Relaxed structures: AlB2N3

The amount of O in a sheet of AlB2N3 was varied, by putting it in place of one N atom in cells of 24 and 12 atoms. In each cell the atoms and the in-plane lattice relaxed.

A sheet of AlB2N3, relaxed in HSE06 (our DFT code):
6
Lattice="4.6669 0 0 -2.3334 4.0416 0 0 0 13" pbc="T T F"
Al 0 0 6.5
N 1.778 0 6.5
B 2.333 1.347 6.5
N -0.889 1.539 6.5
N 1.445 2.502 6.5
B 0 2.694 6.5

A sheet of AlB2N3, relaxed in r2SCAN (our DFT code):
6
Lattice="4.6752 0 0 -2.3376 4.0489 0 0 0 13" pbc="T T F"
Al 0 0 6.5
N 1.779 0 6.5
B 2.338 1.35 6.5
N -0.89 1.541 6.5
N 1.448 2.508 6.5
B 0 2.699 6.5

A sheet of AlB2N3, relaxed in r2SCAN+D3(BJ)-ATM (our DFT code):
6
Lattice="4.6734 0 0 -2.3367 4.0473 0 0 0 13" pbc="T T F"
Al 0 0 6.5
N 1.778 0 6.5
B 2.337 1.349 6.5
N -0.889 1.54 6.5
N 1.447 2.507 6.5
B 0 2.698 6.5

A sheet of AlB2N3, relaxed in HISS (our DFT code):
6
Lattice="4.6481 0 0 -2.324 4.0253 0 0 0 13" pbc="T T F"
Al 0 0 6.5
N 1.768 0 6.5
B 2.324 1.342 6.5
N -0.884 1.531 6.5
N 1.44 2.494 6.5
B 0 2.684 6.5

O substituting for N in a sheet of AlB2N3, 8.33% O, spin-polarized, relaxed in HSE06 (our DFT code):
24
Lattice="9.3103 -0.02 0 -4.6725 8.0929 0 0 0 13" pbc="T T F"
N 1.785 -0.004 6.5
N 6.45 -0.007 6.5
B 2.331 1.33 6.5
B 6.935 1.331 6.5
N 3.772 1.532 6.5
O -0.903 1.564 6.5
N 1.419 2.484 6.5
N 6.109 2.489 6.5
B 0.018 2.732 6.5
B 4.65 2.685 6.5
N -0.573 4.027 6.5
Al 2.323 4.035 6.5
N 4.1 4.025 6.5
Al -2.35 4.07 6.5
B -0.012 5.389 6.5
B 4.641 5.38 6.5
N -3.231 5.597 6.5
N 1.425 5.572 6.5
N -0.898 6.535 6.5
N 3.748 6.525 6.5
B -2.342 6.744 6.5
B 2.321 6.72 6.5
Al -4.666 8.083 6.5
Al -0.018 8.078 6.5

O substituting for N in a sheet of AlB2N3, 8.33% O, spin-polarized, relaxed in PBEsol (Quantum ESPRESSO):
24
Lattice="9.3536 -0.0178 0 -4.6922 8.1271 0 0 0 13" pbc="T T F"
N 1.795 0 6.5
N 6.483 -0.007 6.5
B 2.346 1.343 6.5
B 6.966 1.336 6.5
N 3.79 1.544 6.5
O -0.901 1.561 6.5
N 1.426 2.492 6.5
N 6.139 2.5 6.5
B 0.021 2.744 6.5
B 4.676 2.699 6.5
N -0.573 4.043 6.5
N 4.125 4.046 6.5
Al -2.362 4.091 6.5
Al 2.336 4.053 6.5
B -0.014 5.41 6.5
B 4.663 5.404 6.5
N -3.249 5.628 6.5
N 1.429 5.6 6.5
N -0.905 6.56 6.5
N 3.764 6.555 6.5
B 2.326 6.749 6.5
B -2.351 6.773 6.5
Al -4.682 8.109 6.5
Al -0.017 8.113 6.5

O substituting for N in a sheet of AlB2N3, 8.33% O, spin-polarized, relaxed in r2SCAN (our DFT code):
24
Lattice="9.3275 -0.0179 0 -4.6793 8.1048 0 0 0 13" pbc="T T F"
N 1.786 -0.002 6.5
N 6.459 -0.006 6.5
B 2.336 1.333 6.5
B 6.945 1.333 6.5
N 3.78 1.534 6.5
O -0.902 1.562 6.5
N 1.424 2.49 6.5
N 6.122 2.496 6.5
B 0.022 2.739 6.5
B 4.659 2.69 6.5
N -0.574 4.033 6.5
Al 2.329 4.042 6.5
N 4.107 4.033 6.5
Al -2.353 4.076 6.5
B -0.011 5.398 6.5
B 4.651 5.39 6.5
N -3.235 5.604 6.5
N 1.429 5.58 6.5
N -0.898 6.547 6.5
N 3.757 6.539 6.5
B 2.326 6.73 6.5
B -2.345 6.754 6.5
Al -4.674 8.095 6.5
Al -0.017 8.091 6.5

O substituting for N in a sheet of AlB2N3, 8.33% O, spin-polarized, relaxed in r2SCAN+D3(BJ)-ATM (our DFT code):
24
Lattice="9.3237 -0.0179 0 -4.6774 8.1015 0 0 0 13" pbc="T T F"
N 1.785 -0.002 6.5
N 6.456 -0.006 6.5
B 2.335 1.332 6.5
B 6.942 1.332 6.5
N 3.779 1.534 6.5
O -0.901 1.561 6.5
N 1.423 2.489 6.5
N 6.12 2.495 6.5
B 0.022 2.738 6.5
B 4.657 2.689 6.5
N -0.574 4.031 6.5
Al 2.329 4.04 6.5
N 4.105 4.031 6.5
Al -2.352 4.074 6.5
B -0.011 5.395 6.5
B 4.649 5.388 6.5
N -3.234 5.602 6.5
N 1.429 5.578 6.5
N -0.897 6.544 6.5
N 3.756 6.536 6.5
B 2.325 6.727 6.5
B -2.344 6.751 6.5
Al -4.672 8.091 6.5
Al -0.017 8.087 6.5

O substituting for N in a sheet of AlB2N3, 16.7% O, spin-polarized, relaxed in HSE06 (our DFT code):
12
Lattice="-0.0445 7.9974 0 -4.6044 0.0257 0 0 0 13" pbc="T T F"
N -0.585 3.978 6.322
O -0.889 1.512 6.428
N -3.196 2.481 6.389
B -4.618 2.697 6.366
Al -2.348 4.044 6.393
B -0.052 5.368 6.412
N -3.227 5.557 6.431
B -2.353 1.316 6.466
N -0.913 6.511 6.535
B -2.341 6.702 6.514
N -2.873 0.032 6.632
Al -0.065 7.978 7.261

O substituting for N in a sheet of AlB2N3, 16.7% O, spin-polarized, relaxed in PBEsol (Quantum ESPRESSO):
12
Lattice="-0.0458 8.034 0 -4.6244 0.0264 0 0 0 13" pbc="T T F"
N -0.585 3.997 6.325
O -0.893 1.519 6.414
N -3.211 2.49 6.389
B -4.638 2.711 6.364
Al -2.358 4.063 6.398
B -0.054 5.392 6.415
N -3.244 5.585 6.438
B -2.362 1.323 6.461
N -0.92 6.538 6.536
B -2.352 6.733 6.518
N -2.882 0.031 6.632
Al -0.068 8.017 7.259

O substituting for N in a sheet of AlB2N3, 16.7% O, spin-polarized, relaxed in r2SCAN (our DFT code):
12
Lattice="-0.0416 8.0101 0 -4.6129 0.024 0 0 0 13" pbc="T T F"
N -0.586 3.984 6.324
O -0.888 1.511 6.427
N -3.199 2.484 6.387
B -4.623 2.702 6.366
Al -2.35 4.049 6.395
B -0.05 5.379 6.414
N -3.23 5.562 6.432
B -2.36 1.316 6.465
N -0.912 6.524 6.535
B -2.343 6.711 6.515
N -2.882 0.03 6.629
Al -0.064 7.993 7.26

O substituting for N in a sheet of AlB2N3, 16.7% O, spin-polarized, relaxed in r2SCAN+D3(BJ)-ATM (our DFT code):
12
Lattice="-0.0416 8.006 0 -4.6109 0.024 0 0 0 13" pbc="T T F"
N -0.586 3.982 6.322
O -0.887 1.509 6.428
N -3.198 2.483 6.387
B -4.621 2.7 6.365
Al -2.348 4.047 6.393
B -0.05 5.376 6.412
N -3.229 5.56 6.43
B -2.359 1.315 6.465
N -0.911 6.521 6.535
B -2.342 6.709 6.515
N -2.881 0.03 6.631
Al -0.065 7.989 7.263

O substituting for N in a sheet of AlB2N3, 16.7% O, spin-polarized, relaxed in HISS (our DFT code):
12
Lattice="-0.0431 7.9633 0 -4.5862 0.0248 0 0 0 13" pbc="T T F"
N -0.584 3.961 6.32
O -0.885 1.506 6.435
N -3.182 2.471 6.389
B -4.598 2.685 6.366
Al -2.337 4.027 6.388
B -0.051 5.346 6.41
N -3.212 5.531 6.427
B -2.344 1.31 6.468
N -0.908 6.485 6.537
B -2.331 6.674 6.513
N -2.864 0.031 6.634
Al -0.063 7.942 7.261
